Crystal record: Ni3Au5 (P4mm)

The starting structure is that of Au (Fm-3m), with 3/8 of the Au replaced by Ni in one ordered arrangement.

Method
The geometry is from PBE (VASP, 450 eV cutoff) under symmetry constraints. Values from the machine-learned potential PET-OMat-S follow a separate relaxation.

Computing times, on virtual CPUs of a shared server
Method | k-points | One run
PBE (VASP) | 12×12×3 | 3.7 min on 4 CPUs
PET-OMat-S | n/a | under 1 s on 1 CPU
One run is the wall time to compute the 8-atom cell from scratch, at fixed geometry with those k-points, plus any analysis of its bands, orbitals and charges, which differs between methods.

The density of states is a broadened average over interpolated bands, and can be 20% or more from the value at the Fermi level itself. The orbitals' densities at the program's own Fermi level add up to more than the PBE density of states. Two such values in three are over 10% too low, and some by half. Bulk Ni3Au5 was computed with parallel spins. At its relaxed geometry under PBE, one antiparallel start ends about 20 meV per magnetic atom higher, and no other order was tried.

Structure
The crystal is tetragonal (P4mm). Its primitive cell in extended XYZ format, in Å:
8
Lattice="2.9154 0 0 0 2.9154 0 0 0 14.3886" pbc="T T T"
Ni 0 0 14.063
Ni 0 0 7.293
Ni 1.458 1.458 12.818
Au 0 0 3.501
Au 1.458 1.458 8.98
Au 0 0 11.102
Au 1.458 1.458 1.386
Au 1.458 1.458 5.606

Properties
Property | Method and value
Formation energy (eV/atom) | PBE gives 0.052, PET-OMat-S gives 0.047
Spin moment per atom (μB) | PBE gives 0.11
Volume per atom (Å³) | PBE gives 15.29, PET-OMat-S gives 15.20
Bulk modulus (GPa) | PET-OMat-S gives 152
Density of states at E_F (states/eV per atom) | PBE gives 0.81

It has no band gap in PBE, and the states at the Fermi level are mainly Ni d. Local-orbital PBE in the program CP2K has no result, as it didn't converge within the allowed steps.

Experiment
A sample of this composition has been made, with a cell that fits Fm-3m (Dierner, 2020).

Stability
At 0 K, PET-OMat-S finds no imaginary vibration in a supercell of 32 atoms. In PBE it is unstable against its elements.